Computed properties of CaNi4Si2 (I4/mcm)

The starting structure is a calculated one, made by putting other elements into a structure from the Materials Project or the Crystallography Open Database and relaxing it with the learned potential PET-OMat.

We optimised the atoms and lattice with plane-wave r2SCAN in VASP, keeping the symmetry. For comparison we relaxed it with PBEsol (VASP) and the machine-learned potential PET-OMat-S.

Computing times, on virtual CPUs of a shared Intel Xeon server
Method | k-points | One run
r2SCAN (VASP) | 6×6×6 | 3.9 min on 8 CPUs
PBEsol (VASP) | 6×6×6 | 1.9 min on 2 CPUs
MGGAC (VASP) | 6×6×6 | 5.4 min on 4 CPUs
PET-OMat-S | n/a | under 1 s on 1 CPU
One run is the wall time to compute the 14-atom cell from scratch, at fixed geometry with those k-points, plus any analysis of its bands, orbitals and charges, which differs between methods.

The properties listed below are for a state with no moment on Ni. The density of states is a broadened average over interpolated bands, and can be 20% or more from the value at the Fermi level itself.

The crystal is tetragonal (I4/mcm). Its primitive cell in extended XYZ format, in Å:
14
Lattice="-3.6088 3.6088 3.5831 3.6088 -3.6088 3.5831 3.6088 3.6088 -3.5831" pbc="T T T"
Si 2.513 -1.095 3.583
Si 1.095 4.704 0
Si 1.095 2.513 3.583
Si 2.513 1.095 0
Ca 0 0 5.375
Ca 0 0 1.792
Ni 4.65 1.041 1.164
Ni -1.041 2.568 2.419
Ni -1.041 4.65 1.164
Ni 4.65 -1.041 2.419
Ni 2.568 -1.041 1.164
Ni 1.041 4.65 2.419
Ni 1.041 2.568 1.164
Ni 2.568 1.041 2.419

Formation energy (eV/atom): r2SCAN gives −0.518, PBEsol gives −0.577, PET-OMat-S gives −0.517
Volume per atom (Å³): r2SCAN gives 13.33, PBEsol gives 13.21, PET-OMat-S gives 13.61
Bulk modulus (GPa): PBEsol gives 155, PET-OMat-S gives 144
Density of states within 0.4 eV of E_F (states/eV per atom): r2SCAN gives 0.57, PBEsol gives 0.61

It has no band gap in r2SCAN, and the states at the Fermi level are mainly Ni d.

At 0 K, PBEsol finds it unstable, with imaginary vibration at the zone centre (down to 26i cm⁻¹).